Relaxed structures: KMn2As2

In KMn2As2, one Mn atom in 10 was replaced by Al, Co or Cu. All runs used one cell of 25 atoms, in which the atoms and the lattice relaxed.

KMn2As2 (I4/mmm), spin-polarized, relaxed in PBE:
{"group": "I4/mmm", "cell": {"a": 3.949, "c": 14.145}, "sites": [["As", "4e", 0, 0, 0.3534], ["K", "2a", 0, 0, 0], ["Mn", "4d", 0, 0.5, 0.25]]}

Al substituting for Mn in KMn2As2 (I4/mmm), 1 in 10, spin-polarized, relaxed in PBE:
{"group": "I-4", "cell": {"a": 8.934, "c": 14.106}, "sites": [["Al", "2d", 0, 0.5, 0.75], ["As", "4e", 0, 0, 0.356], ["As", "8g", 0.0964, 0.3007, 0.1475], ["As", "8g", 0.1011, 0.2962, 0.8538], ["K", "2a", 0, 0, 0], ["K", "8g", 0.099, 0.2999, 0.5], ["Mn", "2c", 0, 0.5, 0.25], ["Mn", "8g", 0.1011, 0.8008, 0.2528], ["Mn", "8g", 0.102, 0.8055, 0.7495]]}

Co substituting for Mn in KMn2As2 (I4/mmm), 1 in 10, spin-polarized, relaxed in PBE:
{"group": "I-4", "cell": {"a": 8.845, "c": 14.047}, "sites": [["As", "4e", 0, 0, 0.3537], ["As", "8g", 0.0965, 0.3078, 0.8499], ["As", "8g", 0.0978, 0.2968, 0.146], ["Co", "2d", 0, 0.5, 0.75], ["K", "2a", 0, 0, 0], ["K", "8g", 0.1009, 0.2993, 0.4994], ["Mn", "2c", 0, 0.5, 0.25], ["Mn", "8g", 0.0986, 0.7985, 0.7499], ["Mn", "8g", 0.1002, 0.7984, 0.2524]]}

Cu substituting for Mn in KMn2As2 (I4/mmm), 1 in 10, spin-polarized, relaxed in PBE:
{"group": "I-4", "cell": {"a": 8.902, "c": 13.977}, "sites": [["As", "4e", 0, 0, 0.355], ["As", "8g", 0.0989, 0.2969, 0.1458], ["As", "8g", 0.102, 0.2961, 0.8487], ["Cu", "2d", 0, 0.5, 0.75], ["K", "2a", 0, 0, 0], ["K", "8g", 0.0981, 0.3027, 0.5017], ["Mn", "2c", 0, 0.5, 0.25], ["Mn", "8g", 0.0975, 0.7978, 0.2542], ["Mn", "8g", 0.0996, 0.8012, 0.7496]]}
